Relaxed structures: TiO2

Hydrostatic pressure was applied to TiO2. The atoms and the lattice relaxed at each pressure.

TiO2 (C2/m), at 2 GPa, relaxed in PBE:
{"group": "C2/m", "cell": {"a": 12.226, "b": 3.744, "c": 6.598, "beta": 107.02}, "sites": [["O", "4i", 0.0582, 0, 0.3702], ["O", "4i", 0.1318, 0, 0.0033], ["O", "4i", 0.1386, 0.5, 0.707], ["O", "4i", 0.2354, 0.5, 0.3457], ["Ti", "4i", 0.1007, 0, 0.71], ["Ti", "4i", 0.1939, 0, 0.2816]]}

TiO2 (C2/m), at 4 GPa, relaxed in PBE:
{"group": "C2/m", "cell": {"a": 12.184, "b": 3.732, "c": 6.574, "beta": 107.06}, "sites": [["O", "4i", 0.0584, 0, 0.3708], ["O", "4i", 0.1309, 0, 0.0033], ["O", "4i", 0.1385, 0.5, 0.7074], ["O", "4i", 0.2352, 0.5, 0.346], ["Ti", "4i", 0.1007, 0, 0.7099], ["Ti", "4i", 0.1939, 0, 0.2819]]}

TiO2 (C2/m), at 6 GPa, relaxed in PBE:
{"group": "C2/m", "cell": {"a": 12.143, "b": 3.721, "c": 6.551, "beta": 107.1}, "sites": [["O", "4i", 0.0585, 0, 0.3713], ["O", "4i", 0.13, 0, 0.0032], ["O", "4i", 0.1385, 0.5, 0.708], ["O", "4i", 0.235, 0.5, 0.3462], ["Ti", "4i", 0.1008, 0, 0.7099], ["Ti", "4i", 0.1938, 0, 0.2822]]}
